Relaxed structures: CoNiSi4

One point defect at a time was put into CoNiSi4: Si vacancy; Ni vacancy; H interstitial. The perfect cell has 24 atoms. Its lattice was held, and the atoms relaxed.

A neutral Si vacancy in CoNiSi4 (P4/mmm), 24-atom cell, relaxed in PBEsol:
23
Lattice="3.7744 3.7744 5.3237 -3.7744 3.7744 -5.3237 -3.7744 -3.7744 5.3237" pbc="T T T"
Si -1.887 3.774 -1.386
Si -3.79 1.89 -1.348
Ni -3.771 3.774 -0.001
Ni -0.003 3.774 -0.001
Si -1.887 0 1.345
Si -1.887 3.774 1.346
Si -3.797 1.871 1.356
Si 0.023 1.871 1.356
Si 0.023 5.678 1.356
Co -1.887 1.884 2.648
Co 1.887 1.924 2.694
Co 1.887 5.625 2.694
Si -3.759 -1.884 3.976
Si -1.887 0 3.956
Si -3.759 1.884 3.976
Si -0.016 1.884 3.976
Si -1.887 3.774 3.974
Si 1.887 3.774 3.978
Ni -3.766 3.774 5.32
Ni -0.008 3.774 5.32
Si -1.887 0 6.666
Si -0.023 1.904 6.68
Co 1.887 1.89 7.972

A neutral Ni vacancy in CoNiSi4 (P4/mmm), 24-atom cell, relaxed in PBEsol:
{"group": "I4/mmm", "cell": {"a": 7.549, "c": 10.647}, "sites": [["Co", "8f", 0.25, 0.25, 0.25], ["Ni", "2b", 0, 0, 0.5], ["Ni", "4c", 0, 0.5, 0], ["Si", "16n", 0, 0.2442, 0.1232], ["Si", "16n", 0, 0.2501, 0.3731]]}

A neutral H interstitial in CoNiSi4 (P4/mmm), 24-atom cell, relaxed in PBEsol:
{"group": "I4mm", "cell": {"a": 7.549, "c": 10.647}, "sites": [["Co", "2a", 0, 0, 0.0097], ["Co", "2a", 0, 0, 0.4784], ["Co", "4b", 0, 0.5, 0.4848], ["H", "2a", 0, 0, 0.1478], ["Ni", "8c", 0.2431, 0.2431, 0.7383], ["Si", "8d", 0, 0.2444, 0.8707], ["Si", "8d", 0, 0.2456, 0.6059], ["Si", "8d", 0, 0.253, 0.3608], ["Si", "8d", 0, 0.2661, 0.1163]]}

A neutral H interstitial in CoNiSi4 (P4/mmm), 24-atom cell, relaxed in r2SCAN:
{"group": "I4mm", "cell": {"a": 7.546, "c": 10.656}, "sites": [["Co", "2a", 0, 0, 0.0072], ["Co", "2a", 0, 0, 0.4804], ["Co", "4b", 0, 0.5, 0.4853], ["H", "2a", 0, 0, 0.1431], ["Ni", "8c", 0.2442, 0.2442, 0.7384], ["Si", "8d", 0, 0.2453, 0.87], ["Si", "8d", 0, 0.2462, 0.6068], ["Si", "8d", 0, 0.2524, 0.3618], ["Si", "8d", 0, 0.2654, 0.1158]]}
